Relaxed structures: AuSn2

Films of AuSn2 with (100) faces were cut to different thicknesses. Each has the bulk's composition, and bare surfaces. The in-plane lattice was held at the bulk's, and all atoms relaxed.

AuSn2 (Pbca), relaxed in PBEsol:
{"group": "Pbca", "cell": {"a": 6.93, "b": 7.028, "c": 11.828}, "sites": [["Au", "8c", 0.0121, 0.6083, 0.6167], ["Sn", "8c", 0.1294, 0.5275, 0.1736], ["Sn", "8c", 0.1474, 0.7485, 0.9119]]}

The (100) surface of AuSn2 (Pbca), 3.5 Å film, relaxed in PBEsol:
12
Lattice="7.0297 0 0 0 11.8283 0 0 0 15.0409" pbc="T T F"
Sn 5.663 5.407 6.415
Sn 4.881 11.321 6.415
Sn 4.132 2.178 7.25
Sn 6.412 8.092 7.25
Au 3.169 4.617 7.378
Au 0.346 10.531 7.378
Au 6.684 1.297 7.663
Au 3.861 7.212 7.663
Sn 0.618 3.736 7.791
Sn 2.897 9.65 7.791
Sn 2.148 0.507 8.626
Sn 1.367 6.421 8.626

The (100) surface of AuSn2 (Pbca), 6.9 Å film, relaxed in PBEsol:
24
Lattice="7.0297 0 0 0 11.8283 0 0 0 18.5057" pbc="T T F"
Sn 5.468 5.053 6.606
Sn 5.076 10.967 6.606
Sn 4.028 2.246 6.732
Sn 6.516 8.16 6.732
Au 6.373 1.303 7.675
Au 4.171 7.218 7.675
Au 3.039 4.546 7.819
Au 0.476 10.46 7.819
Sn 0.457 3.716 8.242
Sn 3.058 9.631 8.242
Sn 1.989 0.878 8.272
Sn 1.525 6.792 8.272
Sn 5.504 0.878 10.233
Sn 5.04 6.792 10.233
Sn 3.971 3.716 10.263
Sn 6.573 9.631 10.263
Au 6.554 4.546 10.686
Au 3.991 10.46 10.686
Au 2.858 1.303 10.831
Au 0.657 7.218 10.831
Sn 0.513 2.246 11.774
Sn 3.001 8.16 11.774
Sn 1.954 5.053 11.9
Sn 1.561 10.967 11.9

The (100) surface of AuSn2 (Pbca), 10.4 Å film, relaxed in PBEsol:
36
Lattice="7.0297 0 0 0 11.8283 0 0 0 21.9705" pbc="T T F"
Sn 4.161 3.136 6.547
Sn 6.384 9.05 6.547
Sn 4.996 0.05 6.727
Sn 5.548 5.964 6.727
Au 6.363 2.125 8.007
Au 4.182 8.039 8.007
Au 3.136 5.32 8.145
Au 0.378 11.234 8.145
Sn 2.077 1.676 8.206
Sn 1.438 7.59 8.206
Sn 0.492 4.587 8.489
Sn 3.023 10.501 8.489
Sn 4.433 3.457 9.723
Sn 6.111 9.372 9.723
Sn 5.79 0.685 10.455
Sn 4.755 6.599 10.455
Au 3.034 1.383 10.85
Au 0.481 7.297 10.85
Au 6.549 4.531 11.121
Au 3.996 10.445 11.121
Sn 2.275 5.229 11.515
Sn 1.24 11.143 11.515
Sn 0.919 2.457 12.248
Sn 2.596 8.371 12.248
Sn 4.006 1.327 13.482
Sn 6.538 7.242 13.482
Au 6.651 0.594 13.825
Sn 5.592 4.238 13.764
Au 3.893 6.508 13.825
Sn 4.953 10.153 13.764
Au 2.848 3.789 13.964
Au 0.667 9.704 13.964
Sn 1.482 5.864 15.243
Sn 2.033 11.778 15.243
Sn 0.646 2.779 15.424
Sn 2.869 8.693 15.424
